Tetragonal Sc2NiGa from first principles

Sc2NiGa was built from Sc2CoGa (P4/mmm) by replacing Co by Ni.

VASP relaxed the cell in r2SCAN, with PBE PAW potentials (Sc_sv, Ni, Ga_d), a 500 eV cutoff, Gaussian smearing of 0.1 eV. A copy was also relaxed with PBEsol (VASP) and the machine-learned potential MACE-MPA-0.

Computing times, on virtual CPUs of a shared Intel Xeon server
Method | k-points | One run
r2SCAN (VASP) | 12×12×6 | not given
PBEsol (VASP) | 12×12×6 | not given
MS-B86bl (VASP) | 12×12×6 | not given
MACE-MPA-0 | n/a | under 1 s on 1 CPU
PBEsol+DMFT (w2dynamics) | 16×16×8 | 5.1 min on 8 CPUs
One run is the wall time to compute the 4-atom cell from scratch, at fixed geometry with those k-points, plus any analysis of its bands, orbitals and charges, which differs between methods. DMFT's k-points and times are for primitive cells, which can have fewer atoms, and one run covers its bands and all the iterations of its loop.

The properties listed below are for a state with no moment on Ni. The Fermi velocity is from interpolated bands, which at times puts it 10 to 20% too low. The density of states is a broadened average over interpolated bands, and can be 20% or more from the value at the Fermi level itself.

Property | r2SCAN | PBEsol | MACE-MPA-0
Formation energy (eV/atom) | −0.588 | −0.583 | −0.561
Volume per atom (Å³) | 17.20 | 16.75 | 17.40
Bulk modulus (GPa) | 99 | 100 | 84
Density of states at E_F (states/eV per atom) | 0.55 | 0.60 | n/a
Shear modulus (GPa) | 46 | 45 | 42
Debye temperature from elasticity (K) | 380 | 375 | 364
Highest phonon at Γ (cm⁻¹) | n/a | 263 | 209
Mean Fermi velocity (10⁵ m/s) | 4.2 | 3.7 | n/a

It has no band gap in r2SCAN, and the states at the Fermi level are mainly Sc d and Ni d. Dynamical mean-field theory (PBEsol+DMFT in w2dynamics; U = 8.5 eV and J = 0.93 eV on Ni d) describes the paramagnet at 600 K. Such results depend on U and J. The paramagnet is a Fermi liquid. It has a mass enhancement of 1.1 and no large unscreened d moment.

At 0 K, PBEsol finds no imaginary vibration at the zone centre, though MACE-MPA-0 finds it unstable, with imaginary vibration in a supercell of 16 atoms (down to 70i cm⁻¹).

The crystal is tetragonal (P4/mmm). Its primitive cell in fractional coordinates:
a, b, c = 3.238, 3.238, 6.562 Å; α, β, γ = 90°, 90°, 90°
Sc 0 0 0.2317
Sc 0 0 0.7683
Ni 0.5 0.5 0
Ga 0.5 0.5 0.5